Relaxed structures: In4Al3N7

The amount of Ti in In4Al3N7 was varied, by putting it in place of one In atom (site 1 of 2) in cells of 28 and 14 atoms. In each cell the atoms and the lattice relaxed.

Ti substituting for In (site 1 of 2) in In4Al3N7 (I-4m2), 12.5% Ti, relaxed in r2SCAN:
28
Lattice="-3.3201 3.3112 0 -3.3191 -3.3102 0 1.6595 1.6551 16.5848" pbc="T T T"
Al -3.32 0.001 0.013
Al 0 0 0.013
N -4.979 -0.007 0.999
N -1.66 0.008 0.999
In -1.66 -1.655 2.34
In -1.66 1.656 2.37
N -3.296 -1.655 3.744
N -3.343 1.656 3.744
Al -3.32 0.001 4.699
Al 0 0 4.698
N -4.981 -0.112 5.725
N -1.659 0.113 5.725
Ti -1.66 1.656 6.946
In -1.66 -1.655 6.977
N -3.164 1.654 8.138
N -0.156 1.658 8.138
In -3.32 0.001 9.566
In 0 0 9.565
N -1.66 -0.008 10.919
N -1.66 3.319 10.919
Al -1.66 -1.655 11.92
Al -1.66 1.656 11.914
N -3.318 1.655 12.884
N -0.002 1.656 12.884
In -3.32 0.001 14.258
In 0 0 14.256
N -1.658 0 15.624
N -1.662 3.311 15.624

Ti substituting for In (site 1 of 2) in In4Al3N7 (I-4m2), 12.5% Ti, relaxed in PBEsol:
28
Lattice="-3.3216 3.3125 0 -3.3199 -3.3109 0 1.66 1.6554 16.5178" pbc="T T T"
Al -3.321 0.001 0.013
Al 0 0 0.013
N -4.981 -0.007 0.999
N -1.66 0.009 0.999
In -1.66 -1.655 2.332
In -1.661 1.656 2.363
N -3.297 -1.655 3.728
N -3.345 1.656 3.728
Al -3.321 0.001 4.684
Al 0 0 4.683
N -4.983 -0.117 5.711
N -1.659 0.119 5.711
In -1.66 -1.655 6.949
Ti -1.661 1.656 6.924
N -3.164 1.654 8.106
N -0.157 1.658 8.106
In -3.321 0.001 9.523
In 0 0 9.522
N -1.66 -0.008 10.867
N -1.661 3.32 10.867
Al -1.66 -1.655 11.869
Al -1.661 1.656 11.863
N -3.319 1.656 12.832
N -0.003 1.656 12.832
In -3.321 0.001 14.199
In 0 0 14.197
N -1.658 0 15.557
N -1.663 3.312 15.557

Ti substituting for In (site 1 of 2) in In4Al3N7 (I-4m2), 12.5% Ti, relaxed in HSE06:
28
Lattice="-3.3177 3.3086 0 -3.3176 -3.3085 0 1.6588 1.6543 16.5075" pbc="T T T"
Al -3.318 0 0.012
Al 0 0 0.012
N -4.976 -0.008 1.003
N -1.659 0.008 1.003
In -1.659 -1.654 2.328
In -1.659 1.654 2.359
N -3.294 -1.654 3.725
N -3.341 1.654 3.725
Al -3.318 0 4.681
Al 0 0 4.676
N -4.98 -0.116 5.711
N -1.655 0.116 5.711
In -1.659 -1.654 6.945
Ti -1.659 1.654 6.914
N -3.158 1.648 8.096
N -0.16 1.661 8.096
In -3.318 0 9.521
In 0 0 9.519
N -1.66 -0.009 10.858
N -1.658 3.318 10.858
Al -1.659 -1.654 11.863
Al -1.659 1.654 11.857
N -3.315 1.654 12.828
N -0.003 1.654 12.828
In -3.318 0 14.191
In 0 0 14.189
N -1.657 0 15.544
N -1.66 3.309 15.544

Ti substituting for In (site 1 of 2) in In4Al3N7 (I-4m2), 25% Ti, relaxed in r2SCAN:
14
Lattice="0 -3.2924 0 -3.3025 0 0 1.6513 -1.6462 -16.4318" pbc="T T T"
Al -1.651 -1.646 -16.4
N 0 -1.646 -15.41
In 0 -3.292 -14.047
N -1.651 -3.292 -12.654
Al -1.651 -1.646 -11.672
N 0 -1.646 -10.643
Ti 0 -3.292 -9.533
N -1.651 -3.292 -8.477
In -1.651 -1.646 -7.047
N 0 -1.646 -5.688
Al 0 -3.292 -4.68
N -1.651 -3.292 -3.709
In -1.651 -1.646 -2.325
N 0 -1.646 -0.953

Ti substituting for In (site 1 of 2) in In4Al3N7 (I-4m2), 25% Ti, relaxed in PBEsol:
14
Lattice="0 -3.292 0 -3.3015 0 0 1.6507 -1.646 -16.3721" pbc="T T T"
Al -1.651 -1.646 -16.34
N 0 -1.646 -15.348
In 0 -3.292 -13.992
N -1.651 -3.292 -12.605
Al -1.651 -1.646 -11.621
N 0 -1.646 -10.589
Ti 0 -3.292 -9.501
N -1.651 -3.292 -8.455
In -1.651 -1.646 -7.028
N 0 -1.646 -5.677
Al 0 -3.292 -4.667
N -1.651 -3.292 -3.696
In -1.651 -1.646 -2.319
N 0 -1.646 -0.953

Ti substituting for In (site 1 of 2) in In4Al3N7 (I-4m2), 25% Ti, relaxed in HSE06:
14
Lattice="0 -3.2869 0 -3.2969 0 0 1.6484 -1.6435 -16.3618" pbc="T T T"
Al -1.648 -1.643 -16.33
N 0 -1.643 -15.338
In 0 -3.287 -13.985
N -1.648 -3.287 -12.606
Al -1.648 -1.643 -11.612
N 0 -1.643 -10.582
Ti 0 -3.287 -9.492
N -1.648 -3.287 -8.439
In -1.648 -1.643 -7.024
N 0 -1.643 -5.677
Al 0 -3.287 -4.664
N -1.648 -3.287 -3.69
In -1.648 -1.643 -2.317
N 0 -1.643 -0.958
